Relaxed structures: Ta5W2

Biaxial strain was applied to Ta5W2 in the (001) plane. Positive strain is tensile. Indices refer to the conventional cell of the ordered crystal (C2/m). On the cubic axes of the simpler crystal in which W and Ta aren't told apart, (001) is of the type {310}. The atoms and the rest of the lattice relaxed, so that the only stress is the imposed one.

Ta5W2 (C2/m), -0.5% biaxial strain in the (001) plane, relaxed in r2SCAN:
{"group": "C2/m", "cell": {"a": 10.277, "b": 3.24, "c": 7.344, "beta": 98.68}, "sites": [["Ta", "2a", 0, 0, 0], ["Ta", "4i", 0.1371, 0, 0.4316], ["Ta", "4i", 0.2226, 0.5, 0.1497], ["W", "4i", 0.0706, 0.5, 0.7171]]}

Ta5W2 (C2/m), -0.5% biaxial strain in the (001) plane, relaxed in PBEsol:
{"group": "C2/m", "cell": {"a": 10.209, "b": 3.218, "c": 7.299, "beta": 98.63}, "sites": [["Ta", "2a", 0, 0, 0], ["Ta", "4i", 0.1377, 0, 0.4311], ["Ta", "4i", 0.2214, 0.5, 0.1486], ["W", "4i", 0.0708, 0.5, 0.7165]]}

Ta5W2 (C2/m), -0.5% biaxial strain in the (001) plane, relaxed in HSE06:
{"group": "C2/m", "cell": {"a": 10.289, "b": 3.237, "c": 7.347, "beta": 98.83}, "sites": [["Ta", "2a", 0, 0, 0], ["Ta", "4i", 0.1365, 0, 0.432], ["Ta", "4i", 0.2246, 0.5, 0.1508], ["W", "4i", 0.0699, 0.5, 0.7174]]}

Ta5W2 (C2/m), -1% biaxial strain in the (001) plane, relaxed in r2SCAN:
{"group": "C2/m", "cell": {"a": 10.225, "b": 3.224, "c": 7.376, "beta": 98.57}, "sites": [["Ta", "2a", 0, 0, 0], ["Ta", "4i", 0.1372, 0, 0.4316], ["Ta", "4i", 0.2225, 0.5, 0.1496], ["W", "4i", 0.0706, 0.5, 0.717]]}

Ta5W2 (C2/m), -1% biaxial strain in the (001) plane, relaxed in PBEsol:
{"group": "C2/m", "cell": {"a": 10.158, "b": 3.201, "c": 7.331, "beta": 98.49}, "sites": [["Ta", "2a", 0, 0, 0], ["Ta", "4i", 0.1378, 0, 0.4311], ["Ta", "4i", 0.2212, 0.5, 0.1485], ["W", "4i", 0.0707, 0.5, 0.7164]]}

Ta5W2 (C2/m), -1% biaxial strain in the (001) plane, relaxed in HSE06:
{"group": "C2/m", "cell": {"a": 10.237, "b": 3.221, "c": 7.378, "beta": 98.72}, "sites": [["Ta", "2a", 0, 0, 0], ["Ta", "4i", 0.1367, 0, 0.432], ["Ta", "4i", 0.2244, 0.5, 0.1506], ["W", "4i", 0.0698, 0.5, 0.7173]]}

Ta5W2 (C2/m), -1.5% biaxial strain in the (001) plane, relaxed in r2SCAN:
{"group": "C2/m", "cell": {"a": 10.174, "b": 3.207, "c": 7.409, "beta": 98.44}, "sites": [["Ta", "2a", 0, 0, 0], ["Ta", "4i", 0.1374, 0, 0.4316], ["Ta", "4i", 0.2223, 0.5, 0.1495], ["W", "4i", 0.0705, 0.5, 0.7168]]}

Ta5W2 (C2/m), -1.5% biaxial strain in the (001) plane, relaxed in PBEsol:
{"group": "C2/m", "cell": {"a": 10.106, "b": 3.185, "c": 7.364, "beta": 98.36}, "sites": [["Ta", "2a", 0, 0, 0], ["Ta", "4i", 0.138, 0, 0.4311], ["Ta", "4i", 0.221, 0.5, 0.1484], ["W", "4i", 0.0707, 0.5, 0.7162]]}

Ta5W2 (C2/m), -1.5% biaxial strain in the (001) plane, relaxed in HSE06:
{"group": "C2/m", "cell": {"a": 10.185, "b": 3.205, "c": 7.41, "beta": 98.61}, "sites": [["Ta", "2a", 0, 0, 0], ["Ta", "4i", 0.1369, 0, 0.432], ["Ta", "4i", 0.2243, 0.5, 0.1505], ["W", "4i", 0.0696, 0.5, 0.7171]]}

Ta5W2 (C2/m), -1.5% biaxial strain in the (001) plane, other dimensions held, relaxed in r2SCAN:
{"group": "C2/m", "cell": {"a": 10.174, "b": 3.207, "c": 7.31, "beta": 98.67}, "sites": [["Ta", "2a", 0, 0, 0], ["Ta", "4i", 0.1375, 0, 0.4314], ["Ta", "4i", 0.222, 0.5, 0.1492], ["W", "4i", 0.0706, 0.5, 0.7169]]}

Ta5W2 (C2/m), -1.5% biaxial strain in the (001) plane, other dimensions held, relaxed in PBEsol:
{"group": "C2/m", "cell": {"a": 10.107, "b": 3.185, "c": 7.262, "beta": 98.61}, "sites": [["Ta", "2a", 0, 0, 0], ["Ta", "4i", 0.138, 0, 0.4309], ["Ta", "4i", 0.2208, 0.5, 0.1481], ["W", "4i", 0.0708, 0.5, 0.7163]]}

Ta5W2 (C2/m), -1.5% biaxial strain in the (001) plane, other dimensions held, relaxed in HSE06:
{"group": "C2/m", "cell": {"a": 10.185, "b": 3.205, "c": 7.312, "beta": 98.8}, "sites": [["Ta", "2a", 0, 0, 0], ["Ta", "4i", 0.137, 0, 0.4319], ["Ta", "4i", 0.2239, 0.5, 0.1502], ["W", "4i", 0.0699, 0.5, 0.7173]]}
